Relaxed structures: Hf3RhCu2

The outermost plane of Cu on both faces of a (110) film of Hf3RhCu2 was replaced by Ni, Ag or Au. The film has 24 atoms in its cell. They relaxed, at the in-plane lattice that an earlier step gave it.

A (110) film of Hf3RhCu2, about 9 Å thick ({110} on the underlying cubic axes), relaxed in PBEsol:
24
Lattice="9.3242 0 0 0 4.613 0 0 0 19.9195" pbc="T T F"
Hf 3.176 2.307 6.433
Hf 6.148 2.307 6.433
Rh 4.662 0 6.649
Cu 1.489 0 6.71
Cu 7.836 0 6.71
Hf 0 2.307 6.712
Cu 1.741 2.307 8.704
Cu 7.583 2.307 8.704
Hf 3.103 0 8.807
Hf 6.221 0 8.807
Rh 4.662 2.307 8.776
Hf 0 0 8.944
Hf 0 2.307 10.976
Rh 4.662 0 11.144
Hf 3.103 2.307 11.113
Hf 6.221 2.307 11.113
Cu 1.741 0 11.215
Cu 7.583 0 11.215
Hf 0 0 13.208
Cu 1.489 2.307 13.209
Cu 7.836 2.307 13.209
Rh 4.662 2.307 13.271
Hf 3.176 0 13.487
Hf 6.148 0 13.487

A (110) film of Hf3RhCu2, about 9 Å thick ({110} on the underlying cubic axes), with Ni for the outermost Cu, relaxed in PBEsol:
24
Lattice="9.3242 0 0 0 4.613 0 0 0 20.0543" pbc="T T F"
Hf 3.118 2.307 6.533
Hf 6.206 2.307 6.533
Hf 0 2.307 6.628
Rh 4.662 0 6.765
Ni 1.531 0 6.91
Ni 7.793 0 6.91
Cu 1.62 2.307 8.755
Rh 4.662 2.307 8.806
Cu 7.704 2.307 8.755
Hf 0 0 8.917
Hf 3.092 0 8.883
Hf 6.232 0 8.883
Hf 0 2.307 11.137
Rh 4.662 0 11.249
Hf 3.092 2.307 11.171
Hf 6.232 2.307 11.171
Cu 1.62 0 11.299
Cu 7.704 0 11.299
Ni 1.531 2.307 13.144
Ni 7.793 2.307 13.144
Rh 4.662 2.307 13.289
Hf 0 0 13.427
Hf 3.118 0 13.522
Hf 6.206 0 13.522

A (110) film of Hf3RhCu2, about 9 Å thick ({110} on the underlying cubic axes), with Ag for the outermost Cu, relaxed in PBEsol:
24
Lattice="9.3242 0 0 0 4.613 0 0 0 20.0543" pbc="T T F"
Ag 1.489 0 6.417
Ag 7.835 0 6.417
Hf 3.215 2.307 6.477
Hf 6.109 2.307 6.477
Rh 4.662 0 6.64
Hf 0 2.307 6.993
Hf 3.113 0 8.809
Hf 6.211 0 8.809
Cu 1.826 2.307 8.871
Rh 4.662 2.307 8.882
Cu 7.498 2.307 8.871
Hf 0 0 9.055
Hf 0 2.307 10.999
Cu 1.826 0 11.183
Rh 4.662 0 11.173
Cu 7.498 0 11.183
Hf 3.113 2.307 11.246
Hf 6.211 2.307 11.246
Hf 0 0 13.062
Rh 4.662 2.307 13.415
Hf 3.215 0 13.578
Hf 6.109 0 13.578
Ag 1.489 2.307 13.637
Ag 7.835 2.307 13.637

A (110) film of Hf3RhCu2, about 9 Å thick ({110} on the underlying cubic axes), with Au for the outermost Cu, relaxed in PBEsol:
24
Lattice="9.3242 0 0 0 4.613 0 0 0 20.0543" pbc="T T F"
Hf 3.189 2.307 6.412
Hf 6.135 2.307 6.412
Au 1.571 0 6.628
Au 7.753 0 6.628
Rh 4.662 0 6.692
Hf 0 2.307 6.693
Cu 1.752 2.307 8.754
Rh 4.662 2.307 8.766
Cu 7.572 2.307 8.754
Hf 3.127 0 8.897
Hf 6.197 0 8.897
Hf 0 0 9.037
Hf 0 2.307 11.017
Hf 3.127 2.307 11.158
Hf 6.197 2.307 11.158
Cu 1.752 0 11.3
Rh 4.662 0 11.289
Cu 7.572 0 11.3
Hf 0 0 13.361
Au 1.571 2.307 13.427
Rh 4.662 2.307 13.362
Au 7.753 2.307 13.427
Hf 3.189 0 13.642
Hf 6.135 0 13.642
